Computed properties of MnPdTi2O6 (R3)

This crystal was modelled from MnNiTi2O6 (R3) by replacing Ni by Pd. The last PBEsol run on this cell left a force of 0.21 eV/Å, so it isn't at rest in the electronic state that this run found.

We optimised the atoms and lattice with plane-wave PBEsol in VASP, keeping the symmetry. For comparison we relaxed it with the machine-learned potential PET-OMat-S.

Computing times, on virtual CPUs of a shared server
Method | k-points | One run
PBEsol (VASP) | 8×8×8 | not given
r2SCAN (Quantum ESPRESSO) | 8×8×8 | 35 min on 16 CPUs
PET-OMat-S | n/a | under 1 s on 1 CPU
One run is the wall time to compute the 10-atom cell from scratch, at fixed geometry with those k-points, plus any analysis of its bands, orbitals and charges, which differs between methods.

The density of states is a broadened average over interpolated bands, and can be 20% or more from the value at the Fermi level itself. The orbitals' densities at the program's own Fermi level add up to more than the PBEsol density of states. Two such values in three are over 10% too low, and some by half. PBEsol often misses the gap of magnetic compounds like this one. The formation energy's elemental references include antiferromagnetic fcc Mn. The spins were started parallel, and another order may lie lower.

{"space_group": "R3 (No. 146, hexagonal axes)", "abc_angstrom": [5.094, 5.094, 14.223], "angles": [90, 90, 120], "sites": [["O", "9b", 0.3217, 0.3168, 0.2436], ["O", "9b", 0.3522, 0.0545, 0.0886], ["Ti", "3a", 0, 0, 0.1489], ["Ti", "3a", 0, 0, 0.8539], ["Mn", "3a", 0, 0, 0.6493], ["Pd", "3a", 0, 0, 0.3521]]}

Property | Method and value
Formation energy (eV/atom) | PBEsol gives −2.177
Spin moment per atom (μB) | PBEsol gives 0.30
Volume per atom (Å³) | PBEsol gives 10.65, PET-OMat-S gives 11.41
Bulk modulus (GPa) | PET-OMat-S gives 160
Density of states at E_F (states/eV per atom) | PBEsol gives 0.25

It has no band gap in PBEsol, and the states at the Fermi level are mainly Pd d, Mn d and O p. Local-orbital PBE in the program SIESTA disagrees on the density of states at E_F, giving 0.84 states/eV per atom.

At 0 K, PET-OMat-S finds no imaginary vibration in a supercell of 80 atoms.